BaSr5O2S4 (Cm)

This crystal was modelled from Ba3OS2 (P-3m1) by replacing 83.3% of the Ba by Sr in an ordered pattern.

We optimised the atoms and lattice with plane-wave HSE06 in our DFT code, keeping the symmetry. We then ran G0W0@r2SCAN (VASP) on the result. For comparison we relaxed it with r2SCAN (our DFT code).

Computing times, on virtual CPUs of a shared AMD EPYC server
Method | k-points | One run
HSE06 (our DFT code) | 4×4×4 | 2.2 min on 2 CPUs
r2SCAN (our DFT code) | 6×6×6 | 4.1 min on 1 CPU
G0W0@r2SCAN (VASP) | 3×3×3 | not given
evGW@r2SCAN (VASP) | 2×2×2 | not given
One run is the wall time to compute the 12-atom cell from scratch, at fixed geometry with those k-points, plus any analysis of its bands, orbitals and charges, which differs between methods. Semilocal runs correct the energies, forces and stresses of HSE06 (our DFT code) for a coarse k-mesh, and a single run's time leaves them out.

The G0W0@r2SCAN k-mesh misses a band edge, which was reached by a step of 0.08 eV along the r2SCAN bands. The formation energy's elemental references include the S8 molecule. The HSE06 k-mesh is coarse, which can put its gap about 0.05 eV off.

Property | HSE06 | G0W0@r2SCAN | r2SCAN
Band gap (eV) | 3.38 | 3.98 | 2.78
Formation energy (eV/atom) | −2.362 | n/a | −2.534
Volume per atom (Å³) | 24.55 | n/a | 24.63
Harmonic-mean hole mass (m_e) | n/a | n/a | 0.71

In HSE06 the gap is indirect. evGW@r2SCAN tends to overestimate gaps. The self-consistent evGW@r2SCAN in the program VASP gives a band gap of 4.40 eV.

At 0 K, HSE06 finds no imaginary vibration at the zone centre.

The crystal is monoclinic (Cm). Its primitive cell in extended XYZ format, in Å:
12
Lattice="0 4.0594 0 7.1814 0 -0.027 -3.552 -2.0297 -10.0926" pbc="T T T"
O 3.675 2.03 -5.152
O -0.239 0 -5.012
S 2.422 0 -1.754
S 5.943 2.03 -1.785
S -2.328 0 -8.323
S 1.271 2.03 -8.229
Sr 0.008 0 -0.009
Sr 0.062 0 -10.063
Sr 2.607 0 -6.564
Sr -1.18 2.03 -6.459
Sr 4.795 0 -3.643
Ba 1.15 2.03 -3.71

Ba has 3 O at 2.78 to 2.91 and 3 S at 3.08 to 3.09 Å.